Computed properties of Pb2CdS2Se (P-3m1)

The starting structure is that of PbS (Fm-3m), with 1/3 of the Pb replaced by Cd and 1/3 of the S replaced by Se in one ordered arrangement.

How was it computed?
Structure relaxed by HSE06 in our DFT code. Also run on that structure: the hybrid DSH+SOC (our DFT code). Relaxed separately: r2SCAN (our DFT code).

Computing times, on virtual CPUs of a shared AMD EPYC server
Method | k-points | One run
HSE06 (our DFT code) | 7×7×3 | 58 s on 2 CPUs
HSE06 (VASP) | 4×4×2 | not given
r2SCAN (our DFT code) | 7×7×3 | 20 s on 1 CPU
GLLB-SC (GPAW) | 7×7×3 | not given
OFR2 (VASP) | 7×7×3 | not given
DSH+SOC (our DFT code) | 4×4×2 | 3.3 min on 2 CPUs
One run is the wall time to compute the 6-atom cell from scratch, at fixed geometry with those k-points, plus any analysis of its bands, orbitals and charges, which differs between methods. One run of DSH+SOC (our DFT code) leaves out the run for its permittivity. Semilocal runs correct the energies, forces and stresses of HSE06 (VASP) for a coarse k-mesh, and a single run's time leaves them out.

The formation energy's elemental references include the S8 molecule. DSH is the doubly screened hybrid on PBE, with full exact exchange at short range, a share 1/ε∞ at long range, and a range that follows from the valence electrons' density. By the cell's electronic permittivity in r2SCAN, 1/ε∞ is 8.1%.

Where are the atoms?
data_Pb2CdS2Se
_symmetry_space_group_name_H-M 'P-3m1'
_symmetry_Int_Tables_number 164
_cell_length_a 4.144
_cell_length_b 4.144
_cell_length_c 10.168
_cell_angle_alpha 90
_cell_angle_beta 90
_cell_angle_gamma 120
loop_
_atom_site_label
_atom_site_fract_x
_atom_site_fract_y
_atom_site_fract_z
S1 0.3333 0.6667 0.3584
Se1 0 0 0
Cd1 0 0 0.5
Pb1 0.6667 0.3333 0.1844

Cd has 6 S at 2.79 Å; Pb has 3 S at 2.98 and 3 Se at 3.04 Å.

What does the calculation predict?
Band gap (eV): HSE06 gives 1.17, r2SCAN gives 0.91, DSH+SOC gives 0.86
Formation energy (eV/atom): HSE06 gives −0.579, r2SCAN gives −0.676
Volume per atom (Å³): HSE06 gives 25.20, r2SCAN gives 25.25
Harmonic-mean electron mass (m_e): r2SCAN gives 0.265
Harmonic-mean hole mass (m_e): r2SCAN gives 0.48

In HSE06 the gap is indirect; the valence edge is mainly S p, Pb s and Se p. PBEsol in our DFT code disagrees on the band gap, giving 0.50 eV. All-electron LDA (VWN) in the program FLEUR disagrees on the band gap, giving 0.53 eV.

What is known of its stability?
At 0 K, PBEsol in our DFT code finds no imaginary vibration at the zone centre.